Relaxed structures: MgZn2O3

Biaxial strain was applied to MgZn2O3 in the (001) plane. Positive strain is tensile. The atoms and the rest of the lattice relaxed, so that the only stress is the imposed one.

MgZn2O3 (I-4m2), -2.4% biaxial strain in the (001) plane, relaxed in PBEsol:
{"group": "I-4m2", "cell": {"a": 3.16, "c": 13.996}, "sites": [["Mg", "2a", 0, 0, 0], ["O", "2d", 0, 0.5, 0.75], ["O", "4f", 0, 0.5, 0.0826], ["Zn", "4e", 0, 0, 0.3335]]}

MgZn2O3 (I-4m2), -1.2% biaxial strain in the (001) plane, relaxed in PBEsol:
{"group": "I-4m2", "cell": {"a": 3.199, "c": 13.758}, "sites": [["Mg", "2a", 0, 0, 0], ["O", "2d", 0, 0.5, 0.75], ["O", "4f", 0, 0.5, 0.0827], ["Zn", "4e", 0, 0, 0.3334]]}

MgZn2O3 (I-4m2), +1.2% biaxial strain in the (001) plane, relaxed in PBEsol:
{"group": "I-4m2", "cell": {"a": 3.277, "c": 13.248}, "sites": [["Mg", "2a", 0, 0, 0], ["O", "2d", 0, 0.5, 0.75], ["O", "4f", 0, 0.5, 0.0828], ["Zn", "4e", 0, 0, 0.3334]]}

MgZn2O3 (I-4m2), +2.4% biaxial strain in the (001) plane, relaxed in PBEsol:
{"group": "I-4m2", "cell": {"a": 3.315, "c": 12.976}, "sites": [["Mg", "2a", 0, 0, 0], ["O", "2d", 0, 0.5, 0.75], ["O", "4f", 0, 0.5, 0.0829], ["Zn", "4e", 0, 0, 0.3334]]}

MgZn2O3 (I-4m2), +2.4% biaxial strain in the (001) plane, other dimensions held, relaxed in PBEsol:
{"group": "I-4m2", "cell": {"a": 3.315, "c": 13.509}, "sites": [["Mg", "2a", 0, 0, 0], ["O", "2d", 0, 0.5, 0.75], ["O", "4f", 0, 0.5, 0.0831], ["Zn", "4e", 0, 0, 0.3332]]}
